CaBi2Pb (P4/mmm)

CaBi2Pb was derived from LaPb3 (Pm-3m) by replacing 66.7% of the Pb by Bi in an ordered pattern, then replacing La by Ca.

The geometry is from PBEsol (VASP, 520 eV cutoff) under symmetry constraints. Values from the machine-learned potential PET-OMat-S follow a separate relaxation.

Computing times, on virtual CPUs of a shared AMD EPYC server
Method | k-points | One run
PBEsol (VASP) | 7×7×7 | 75 s on 1 CPU
PET-OMat-S | n/a | under 1 s on 1 CPU
One run is the wall time to compute the 4-atom cell from scratch, at fixed geometry with those k-points, plus any analysis of its bands, orbitals and charges, which differs between methods.

The Fermi velocity is from interpolated bands, which at times puts it 10 to 20% too low. The density of states is a broadened average over interpolated bands, and can be 20% or more from the value at the Fermi level itself.

data_CaBi2Pb
_symmetry_space_group_name_H-M 'P4/mmm'
_symmetry_Int_Tables_number 123
_cell_length_a 5.022
_cell_length_b 5.022
_cell_length_c 4.677
_cell_angle_alpha 90
_cell_angle_beta 90
_cell_angle_gamma 90
loop_
_atom_site_label
_atom_site_fract_x
_atom_site_fract_y
_atom_site_fract_z
Ca1 0 0 0
Bi1 0 0.5 0.5
Pb1 0.5 0.5 0

At 0 K, PBEsol finds no imaginary vibration at the zone centre, though local-orbital BLYP in the program SIESTA finds almost no stiffness against one strain.

Formation energy (eV/atom): PBEsol gives −0.425, PET-OMat-S gives −0.365
Volume per atom (Å³): PBEsol gives 29.49, PET-OMat-S gives 31.24
Bulk modulus (GPa): PBEsol gives 47, PET-OMat-S gives 38
Density of states at E_F (states/eV per atom): PBEsol gives 0.60
Shear modulus (GPa): PBEsol gives 11, PET-OMat-S gives 10
Debye temperature from elasticity (K): PBEsol gives 118, PET-OMat-S gives 111
Highest phonon at Γ (cm⁻¹): PBEsol gives 147, PET-OMat-S gives 133
Mean Fermi velocity (10⁵ m/s): PBEsol gives 6.8

It has no band gap in PBEsol, and the states at the Fermi level are mainly Bi p and Pb p. With 9×10×9 k-points in place of 7×7×7, PBEsol gives a mean Fermi velocity of 7.5 × 10⁵ m/s. Local-orbital BLYP in the program SIESTA disagrees on the volume per atom, giving 34.05 Å³.